Relaxed structures: Ga3AlSb3As

Biaxial strain was applied to Ga3AlSb3As in the (001) plane. Positive strain is tensile. Indices refer to the conventional cell of the ordered crystal (Amm2). The atoms and the rest of the lattice relaxed, so that the only stress is the imposed one.

Ga3AlSb3As (Amm2), -1.2% biaxial strain in the (001) plane, relaxed in PBE (VASP):
{"group": "Amm2", "cell": {"a": 4.26, "b": 8.536, "c": 12.321}, "sites": [["Al", "2a", 0, 0, 0.5107], ["As", "2b", 0.5, 0, 0.6251], ["Ga", "2a", 0, 0, 0.9983], ["Ga", "4e", 0.5, 0.2405, 0.7455], ["Sb", "2b", 0.5, 0, 0.1248], ["Sb", "4d", 0, 0.2485, 0.375]]}

Ga3AlSb3As (Amm2), +1.2% biaxial strain in the (001) plane, relaxed in PBE (VASP):
{"group": "Amm2", "cell": {"a": 4.363, "b": 8.743, "c": 12.052}, "sites": [["Al", "2a", 0, 0, 0.5099], ["As", "2b", 0.5, 0, 0.6243], ["Ga", "2a", 0, 0, 0.9993], ["Ga", "4e", 0.5, 0.2399, 0.7456], ["Sb", "2b", 0.5, 0, 0.1252], ["Sb", "4d", 0, 0.2496, 0.3751]]}

Ga3AlSb3As (Amm2), +2.4% biaxial strain in the (001) plane, relaxed in PBE (VASP):
{"group": "Amm2", "cell": {"a": 4.415, "b": 8.847, "c": 11.921}, "sites": [["Al", "2a", 0, 0, 0.5094], ["As", "2b", 0.5, 0, 0.6238], ["Ga", "2a", 0, 0, 0.9998], ["Ga", "4e", 0.5, 0.2395, 0.7456], ["Sb", "2b", 0.5, 0, 0.1257], ["Sb", "4d", 0, 0.2498, 0.8751]]}

Ga3AlSb3As (Amm2), +2.4% biaxial strain in the (001) plane, other dimensions held, relaxed in PBE (VASP):
{"group": "Amm2", "cell": {"a": 4.415, "b": 8.847, "c": 12.191}, "sites": [["Al", "2a", 0, 0, 0.5096], ["As", "2b", 0.5, 0, 0.6244], ["Ga", "2a", 0, 0, 0.9994], ["Ga", "4e", 0.5, 0.24, 0.7457], ["Sb", "2b", 0.5, 0, 0.1251], ["Sb", "4d", 0, 0.2499, 0.8751]]}
